Relaxed structures: LaFe3B4O12

The amount of S in LaFe3B4O12 was varied, by putting it in place of one O atom (site 3 of 3) in cells of 40 and 20 atoms. In each cell the atoms and the lattice relaxed.

LaFe3B4O12 (R32), spin-polarized, not the ground state, relaxed in HSE06:
{"group": "R32", "cell": {"a": 9.618, "c": 7.685}, "sites": [["B", "3b", 0, 0, 0.5], ["B", "9e", 0, 0.4449, 0.5], ["Fe", "9d", 0, 0.5514, 0], ["La", "3a", 0, 0, 0], ["O", "9e", 0, 0.5883, 0.5], ["O", "9e", 0, 0.8565, 0.5], ["O", "18f", 0.027, 0.2171, 0.1873]]}

LaFe3B4O12 (R32), spin-polarized, not the ground state, relaxed in r2SCAN+rVV10:
{"group": "R32", "cell": {"a": 9.636, "c": 7.609}, "sites": [["B", "3b", 0, 0, 0.5], ["B", "9e", 0, 0.4443, 0.5], ["Fe", "9d", 0, 0.552, 0], ["La", "3a", 0, 0, 0], ["O", "9e", 0, 0.5875, 0.5], ["O", "9e", 0, 0.8566, 0.5], ["O", "18f", 0.0279, 0.2181, 0.1873]]}

LaFe3B4O12 (R32), spin-polarized, not the ground state, relaxed in HISS:
{"group": "R32", "cell": {"a": 9.589, "c": 7.645}, "sites": [["B", "3b", 0, 0, 0.5], ["B", "9e", 0, 0.4445, 0.5], ["Fe", "9d", 0, 0.5518, 0], ["La", "3a", 0, 0, 0], ["O", "9e", 0, 0.5878, 0.5], ["O", "9e", 0, 0.8565, 0.5], ["O", "18f", 0.0273, 0.2176, 0.1875]]}

S substituting for O (site 3 of 3) in LaFe3B4O12 (R32), 4.17% S, spin-polarized, not the ground state, relaxed in HSE06:
40
Lattice="4.9097 2.7829 -5.1886 -4.7706 2.6476 -5.1311 0.048 5.671 5.2919" pbc="T T T"
O 0.871 4.35 -6.38
O -1.254 5.467 -6.41
B 0.138 5.521 -6.411
O 0.817 6.721 -6.406
Fe 0.713 2.772 -5.086
O -0.786 3.541 -4.071
O -0.942 7.045 -4.084
O 2.192 5.83 -3.992
B -2.139 3.619 -3.852
B 2.872 4.664 -3.852
O 2.094 3.507 -3.772
O 4.218 4.556 -3.758
O -2.687 4.882 -3.763
O -2.921 2.513 -3.674
B -0.371 8.23 -3.688
O 1.016 8.361 -3.727
O -1.094 9.396 -3.499
La 0.208 5.202 -2.744
Fe 2.217 1.826 -2.51
Fe -4.263 5.444 -2.537
Fe 2.346 9.387 -2.455
O 4.106 6.516 -1.508
O -1.109 1.585 -1.422
O 0.883 2.914 -1.327
O -2.975 8.594 -1.265
B -0.5 2.794 -1.235
B 2.782 6.545 -1.232
S -0.557 7.311 -1.213
B -2.342 7.41 -1.195
O -1.18 3.971 -1.063
O 2.012 5.429 -1.096
O -3.017 6.245 -1.08
O 2.285 7.825 -1.022
Fe 2.252 3.848 0.053
Fe -2.584 4.647 0.112
La 4.786 8.271 0.099
O 0.781 4.456 1.345
O -1.286 5.668 1.423
B 0.106 5.668 1.403
O 0.826 6.855 1.471

S substituting for O (site 3 of 3) in LaFe3B4O12 (R32), 4.17% S, spin-polarized, not the ground state, relaxed in PBEsol:
40
Lattice="4.9339 2.7985 -5.1488 -4.754 2.645 -5.063 0.0427 5.6894 5.2389" pbc="T T T"
O 0.903 4.364 -6.317
O -1.223 5.488 -6.335
B 0.173 5.543 -6.343
O 0.856 6.747 -6.333
Fe 0.721 2.752 -5.044
O -0.91 7.058 -4.051
O -0.78 3.505 -4.045
O 2.232 5.865 -3.944
B -2.134 3.619 -3.806
B 2.904 4.68 -3.824
O 2.107 3.533 -3.736
O 4.26 4.559 -3.747
O -2.642 4.901 -3.69
O 1.048 8.387 -3.662
O -2.938 2.519 -3.626
B -0.34 8.244 -3.617
O -1.077 9.416 -3.446
La 0.224 5.187 -2.758
Fe 2.244 1.85 -2.487
Fe -4.24 5.437 -2.502
Fe 2.358 9.428 -2.429
O 4.115 6.516 -1.526
O -1.099 1.586 -1.404
O 0.893 2.942 -1.325
B -0.489 2.803 -1.223
B 2.784 6.564 -1.238
S -0.533 7.325 -1.221
B -2.331 7.44 -1.161
O -2.948 8.643 -1.221
O -1.182 3.988 -1.057
O 1.998 5.45 -1.095
O -3.03 6.287 -1.013
O 2.314 7.853 -1.004
Fe 2.255 3.875 0.047
Fe -2.554 4.666 0.132
La 4.793 8.272 0.065
O 0.792 4.468 1.336
O -1.277 5.694 1.406
B 0.119 5.686 1.39
O 0.842 6.873 1.457

S substituting for O (site 3 of 3) in LaFe3B4O12 (R32), 4.17% S, spin-polarized, not the ground state, relaxed in r2SCAN:
40
Lattice="4.9267 2.7948 -5.1721 -4.7781 2.6554 -5.1081 0.0465 5.6886 5.2701" pbc="T T T"
O 0.879 4.367 -6.352
O -1.246 5.489 -6.384
B 0.148 5.542 -6.386
O 0.829 6.743 -6.376
Fe 0.718 2.769 -5.071
O -0.79 3.526 -4.059
O -0.945 7.079 -4.083
O 2.219 5.858 -3.976
O 2.111 3.526 -3.763
B -2.143 3.625 -3.833
O 4.243 4.573 -3.75
B 2.893 4.682 -3.84
O -2.937 2.524 -3.653
O -2.67 4.899 -3.735
B -0.367 8.262 -3.683
O 1.021 8.385 -3.708
O -1.093 9.426 -3.482
La 0.203 5.223 -2.768
Fe 2.229 1.842 -2.5
Fe -4.263 5.457 -2.525
Fe 2.35 9.42 -2.447
O 4.112 6.52 -1.513
O -1.115 1.598 -1.421
O 0.885 2.924 -1.318
O -2.967 8.631 -1.255
B -0.5 2.807 -1.233
B 2.784 6.562 -1.237
S -0.558 7.32 -1.193
B -2.346 7.437 -1.184
O -1.185 3.989 -1.066
O 2.006 5.448 -1.098
O -3.033 6.278 -1.061
O 2.298 7.847 -1.021
Fe 2.251 3.864 0.045
Fe -2.579 4.666 0.115
La 4.795 8.297 0.084
O 0.784 4.47 1.343
O -1.284 5.688 1.422
B 0.11 5.685 1.402
O 0.833 6.872 1.47

S substituting for O (site 3 of 3) in LaFe3B4O12 (R32), 4.17% S, spin-polarized, not the ground state, relaxed in r2SCAN+rVV10:
40
Lattice="4.9225 2.792 -5.1409 -4.7647 2.649 -5.0704 0.0448 5.6846 5.2376" pbc="T T T"
O 0.885 4.361 -6.303
O -1.235 5.486 -6.339
B 0.158 5.538 -6.34
O 0.842 6.736 -6.328
Fe 0.723 2.761 -5.038
O -0.935 7.07 -4.064
O -0.789 3.501 -4.033
O 2.228 5.856 -3.944
B -2.14 3.615 -3.803
B 2.898 4.678 -3.816
O 2.114 3.523 -3.739
O 4.249 4.566 -3.732
O -2.649 4.896 -3.699
B -0.361 8.25 -3.652
O 1.026 8.376 -3.678
O -2.943 2.522 -3.621
O -1.089 9.413 -3.453
La 0.2 5.214 -2.767
Fe 2.23 1.843 -2.482
Fe -4.246 5.45 -2.506
Fe 2.348 9.409 -2.428
O 4.103 6.504 -1.508
O -1.112 1.597 -1.412
O 0.887 2.921 -1.306
B -0.497 2.805 -1.223
B 2.776 6.552 -1.235
S -0.551 7.306 -1.19
B -2.337 7.433 -1.169
O -2.954 8.63 -1.231
O -1.181 3.989 -1.06
O 1.992 5.443 -1.094
O -3.032 6.278 -1.043
O 2.299 7.84 -1.016
Fe 2.244 3.861 0.04
Fe -2.571 4.664 0.119
La 4.785 8.283 0.079
O 0.784 4.466 1.337
O -1.281 5.686 1.415
B 0.112 5.681 1.395
O 0.837 6.866 1.463

S substituting for O (site 3 of 3) in LaFe3B4O12 (R32), 4.17% S, spin-polarized, not the ground state, relaxed in HISS:
40
Lattice="4.8939 2.7751 -5.1616 -4.7552 2.6381 -5.1054 0.0495 5.6539 5.2654" pbc="T T T"
O -1.249 5.452 -6.379
B 0.139 5.507 -6.377
O 0.817 6.701 -6.371
O 0.867 4.336 -6.344
Fe 0.716 2.764 -5.06
O -0.784 3.523 -4.052
O -0.94 7.022 -4.066
O 2.191 5.816 -3.97
O 2.094 3.498 -3.756
B -2.13 3.602 -3.834
B 2.868 4.654 -3.832
O -2.91 2.502 -3.652
O 4.208 4.548 -3.739
O -2.676 4.863 -3.748
B -0.374 8.204 -3.675
O 1.009 8.337 -3.712
O -1.096 9.361 -3.481
La 0.205 5.189 -2.734
Fe 2.206 1.823 -2.496
Fe -4.243 5.431 -2.526
Fe 2.339 9.353 -2.439
O 4.094 6.491 -1.499
O -1.109 1.582 -1.414
O 0.877 2.904 -1.319
O -2.955 8.571 -1.253
B -0.502 2.785 -1.228
B 2.774 6.522 -1.228
S -0.554 7.282 -1.197
B -2.329 7.39 -1.186
O -1.18 3.958 -1.059
O 2.008 5.411 -1.09
O -3.005 6.231 -1.077
O 2.279 7.798 -1.02
Fe 2.243 3.831 0.049
Fe -2.58 4.637 0.11
La 4.775 8.246 0.104
O 0.782 4.444 1.34
O -1.281 5.647 1.421
B 0.106 5.651 1.398
O 0.824 6.836 1.467

S substituting for O (site 3 of 3) in LaFe3B4O12 (R32), 8.33% S, spin-polarized, not the ground state, relaxed in HSE06:
20
Lattice="4.9087 2.9997 2.7085 -4.8134 2.7841 2.7647 -0.1392 -5.5481 2.4774" pbc="T T T"
Fe 2.198 -1.62 2.605
Fe -2.701 -0.893 2.738
Fe 0.682 2.938 2.788
O 3.731 -1.045 3.64
S -0.685 -3.739 3.744
O -0.818 3.724 3.741
B -2.462 -3.635 3.834
O -3.112 -2.466 3.785
O 2.099 -3.236 4.026
O 0.759 -0.992 3.964
O -4.047 0.142 3.975
O -1.371 0.14 3.995
B 0.031 0.193 3.991
B 4.294 0.137 4.076
O 0.721 1.395 4.064
B -2.144 3.8 4.053
O -2.933 2.697 4.2
O 1.873 3.755 4.225
O 3.56 1.307 4.269
La 0.025 5.3 5.319

S substituting for O (site 3 of 3) in LaFe3B4O12 (R32), 8.33% S, spin-polarized, not the ground state, relaxed in PBEsol:
20
Lattice="4.8982 3.019 2.6645 -4.8148 2.7898 2.7546 -0.1554 -5.5602 2.4407" pbc="T T T"
Fe 2.177 -1.6 2.572
Fe -2.672 -0.869 2.742
Fe 0.679 2.924 2.754
S -0.694 -3.721 3.643
O 3.723 -1.04 3.569
O -0.84 3.712 3.665
B -2.487 -3.63 3.786
O -3.138 -2.451 3.76
O 0.755 -0.989 3.915
O -1.376 0.148 3.941
B 0.029 0.199 3.94
O 2.09 -3.241 3.981
O -4.049 0.158 3.971
O 0.71 1.406 4.005
B -2.167 3.808 4
B 4.286 0.133 4.082
O 3.531 1.32 4.231
O -2.972 2.707 4.152
O 1.854 3.789 4.195
La -0.003 5.283 5.253

S substituting for O (site 3 of 3) in LaFe3B4O12 (R32), 8.33% S, spin-polarized, not the ground state, relaxed in r2SCAN:
20
Lattice="4.9174 3.0098 2.6913 -4.8288 2.79 2.7633 -0.1456 -5.5655 2.4713" pbc="T T T"
Fe 2.185 -1.625 2.588
Fe -2.7 -0.891 2.737
Fe 0.685 2.938 2.778
O 3.733 -1.039 3.61
O -0.831 3.715 3.722
S -0.696 -3.761 3.756
B -2.476 -3.645 3.834
O -3.119 -2.467 3.783
O 2.105 -3.249 4.015
O 0.757 -0.994 3.952
O -4.062 0.139 3.977
O -1.375 0.138 3.987
B 4.302 0.144 4.044
B 0.029 0.192 3.983
B -2.16 3.804 4.038
O 0.719 1.396 4.059
O 3.562 1.311 4.249
O -2.956 2.704 4.186
O 1.868 3.773 4.213
La 0.006 5.325 5.278

S substituting for O (site 3 of 3) in LaFe3B4O12 (R32), 8.33% S, spin-polarized, not the ground state, relaxed in r2SCAN+rVV10:
20
Lattice="4.9031 3.0082 2.6694 -4.8212 2.7871 2.7542 -0.1496 -5.5559 2.452" pbc="T T T"
Fe 2.173 -1.626 2.561
Fe -2.697 -0.887 2.723
Fe 0.684 2.94 2.756
O 3.723 -1.035 3.573
S -0.698 -3.757 3.724
O -0.841 3.7 3.691
B -2.476 -3.635 3.815
O -3.115 -2.454 3.773
O 0.754 -0.989 3.931
O 2.096 -3.241 3.982
O -4.052 0.141 3.968
O -1.375 0.145 3.964
B 4.289 0.144 4.023
B 0.028 0.199 3.96
O 0.72 1.4 4.038
B -2.167 3.797 4.01
O 3.55 1.315 4.22
O -2.97 2.702 4.162
O 1.856 3.774 4.19
La -0.008 5.317 5.239

S substituting for O (site 3 of 3) in LaFe3B4O12 (R32), 8.33% S, spin-polarized, not the ground state, relaxed in HISS:
20
Lattice="4.8913 2.9914 2.6957 -4.7984 2.7759 2.7558 -0.1401 -5.5292 2.4643" pbc="T T T"
Fe -2.705 -0.893 2.718
Fe 0.684 2.941 2.772
O 3.713 -1.037 3.621
S -0.685 -3.739 3.749
O -0.817 3.708 3.726
B -2.45 -3.621 3.825
O -3.093 -2.453 3.775
O 0.754 -0.985 3.949
O 2.091 -3.225 4
O -4.036 0.139 3.959
O -1.368 0.144 3.986
B 4.275 0.142 4.043
B 0.029 0.198 3.978
B -2.139 3.785 4.033
O 0.722 1.395 4.055
O 3.548 1.306 4.247
O -2.926 2.689 4.182
O 1.866 3.746 4.204
Fe -2.613 1.15 5.338
La 0.019 5.298 5.289
